Crystal record: HfTiZr2S2Se6 (P1)

HfTiZr2S2Se6 was derived from HfZrSSe3 (Cm; itself made from HfSe2 by substitution) by replacing 50% of the Hf by Ti in an ordered pattern.

We optimised the atoms and lattice with plane-wave rVV10 in our DFT code. We then ran the hybrid HSE06+D3(BJ) (VASP) on the result. For comparison we relaxed it with the machine-learned potential PET-OMat-S+D3(BJ).

Computing times, on virtual CPUs of a shared AMD EPYC server
Method | k-points | One run
rVV10 (our DFT code) | 6×6×5 | 2.4 min on 2 CPUs
r2SCAN+D3(BJ) (our DFT code) | 6×6×5 | 2.2 min on 2 CPUs
HISS (our DFT code) | 3×3×3 | 2.2 min on 2 CPUs
HSE06+D3(BJ) (VASP) | 3×3×3 | not given
PET-OMat-S+D3(BJ) | n/a | 2.9 s on 1 CPU
One run is the wall time to compute the 12-atom cell from scratch, at fixed geometry with those k-points, plus any analysis of its bands, orbitals and charges, which differs between methods.

The formation energy's elemental references include the S8 molecule. The geometry comes from the rVV10 functional, which tends to make lattice constants too large, by up to about 3%.

Triclinic, P1 (No. 1), with a = 7.117 Å, b = 7.151 Å, c = 7.457 Å, α = 105.3°, β = 104.9°, γ = 117.0°
S (0.455, 0.215, 0.665), (0.958, 0.725, 0.159)
Se (0.550, 0.806, 0.836), (0.035, 0.292, 0.321), (0.971, 0.705, 0.675), (0.456, 0.191, 0.161), (0.034, 0.291, 0.838), (0.533, 0.795, 0.336)
Zr (0.006, 0.997, 0.502), (0.503, 0.494, 0.998)
Ti (0.996, 0.994, 0.008)
Hf (0.505, 0.496, 0.501)

Property | rVV10 | HSE06+D3(BJ) | PET-OMat-S+D3(BJ)
Band gap (eV) | 0.20 | 0.91 | n/a
Formation energy (eV/atom) | −1.334 | n/a | −1.355
Volume per atom (Å³) | 24.41 | n/a | 22.86
Bulk modulus (GPa) | n/a | n/a | 40

The rVV10 gap is so narrow that the bands may be crossed or inverted. The hybrid HISS in our DFT code disagrees on the band gap, giving 1.22 eV.

At 0 K, rVV10 finds no imaginary vibration at the zone centre. Its rVV10 energy of mixing from HfZrSSe3 and TiZrSSe3 in the Cm structure is +3 meV/atom.